Monoclinic SrNiSi2O6 from first principles

This crystal was modelled from CaNiSi2O6 (C2/c) by replacing Ca by Sr.

How was it computed?
The geometry is from PBE (VASP, 520 eV cutoff) under symmetry constraints. Values from the machine-learned potential PET-OMat-S follow a separate relaxation.

Computing times, on virtual CPUs of a shared server
Method | k-points | One run
PBE (VASP) | 4×4×4 | 5 min on 4 CPUs
PET-OMat-S | n/a | under 1 s on 1 CPU
One run is the wall time to compute the 20-atom cell from scratch, at fixed geometry with those k-points, plus any analysis of its bands, orbitals and charges, which differs between methods.

Bulk SrNiSi2O6 was computed with parallel spins. At its relaxed geometry under PBE, one antiparallel start ends within 15 meV per magnetic atom, so the true order is left open.

Where are the atoms?
data_SrNiSi2O6
_symmetry_space_group_name_H-M 'C2/c'
_symmetry_Int_Tables_number 15
_cell_length_a 9.946
_cell_length_b 9.275
_cell_length_c 5.309
_cell_angle_alpha 90
_cell_angle_beta 105.18
_cell_angle_gamma 90
loop_
_atom_site_label
_atom_site_fract_x
_atom_site_fract_y
_atom_site_fract_z
O1 0.1535 0.5151 0.0242
O2 0.1463 0.2543 0.2085
O3 0.1138 0.0786 0.6344
Si1 0.217 0.4092 0.2915
Sr1 0 0.7004 0.25
Ni1 0 0.0924 0.25

Sr has 8 O at 2.49 to 2.77 Å; Si has 4 O at 1.61 to 1.71 Å; Ni has 6 O at 2.06 to 2.14 Å.

What does the calculation predict?
Property | Method and value
Band gap (eV) | PBE gives 1.49
Formation energy (eV/atom) | PBE gives −2.453
Spin moment per atom (μB) | PBE gives 0.20
Volume per atom (Å³) | PBE gives 11.82, PET-OMat-S gives 11.84
Bulk modulus (GPa) | PET-OMat-S gives 110

In PBE the valence edge is mainly Ni d; the conduction edge is mainly Ni d.

What is known of its stability?
At 0 K, PET-OMat-S finds no imaginary vibration in a supercell of 40 atoms.